Crystal record: Mg5Cd2O7 (C2/m)

This crystal was modelled from Mg5Zn2O7 (C2/m; itself made from MgO by substitution) by replacing Zn by Cd.

How was it computed?
PBEsol: plane-wave DFT (our DFT code), gave the structure
HSE03: hybrid DFT (our DFT code), at the PBEsol geometry
SevenNet-0: machine-learned potential, relaxed for itself

Computing times, on virtual CPUs of a shared Intel Xeon (Granite Rapids) server
Method | k-points | One run
PBEsol (our DFT code) | 8×8×5 | 3.7 min on 1 CPU
r2SCAN (our DFT code) | 8×8×5 | 2.4 min on 2 CPUs
HSE03 (our DFT code) | 5×5×3 | 1.9 min on 4 CPUs
SevenNet-0 | n/a | under 1 s on 1 CPU
One run is the wall time to compute the 14-atom cell from scratch, at fixed geometry with those k-points, plus any analysis of its bands, orbitals and charges, which differs between methods.

The HSE03 k-mesh misses a band edge, which was reached by a step of 0.16 eV along the PBEsol bands.

Where are the atoms?
The crystal is monoclinic (C2/m). Its primitive cell in POSCAR format:
Mg5Cd2O7
1.0
4.915 -2.1973 -0.0013
4.915 2.1973 -0.0013
-0.9847 0 6.8274
O Mg Cd
7 5 2
Direct
0.1623 0.1623 0.4161
0.4333 0.4333 0.2923
0.7015 0.7015 0.1282
0 0 0
0.2985 0.2985 0.8718
0.5667 0.5667 0.7077
0.8377 0.8377 0.5839
0.7875 0.7875 0.863
0.3567 0.3567 0.577
0.6433 0.6433 0.423
0.2125 0.2125 0.137
0.5 0.5 0
0.0744 0.0744 0.7079
0.9256 0.9256 0.2921

What does the calculation predict?
Band gap (eV): PBEsol gives 1.59, HSE03 gives 2.94
Formation energy (eV/atom): PBEsol gives −2.212, SevenNet-0 gives −2.178
Volume per atom (Å³): PBEsol gives 10.53, SevenNet-0 gives 10.90
Bulk modulus (GPa): SevenNet-0 gives 143

In PBEsol the gap is indirect; the valence edge is mainly O p; the conduction edge is mainly O s, Cd s and Mg s. Local-orbital PBE+D3(BJ) in the program CP2K has no result, as its relaxation didn't settle in 14 steps.

What is known of its stability?
At 0 K, SevenNet-0 finds no imaginary vibration in a supercell of 56 atoms.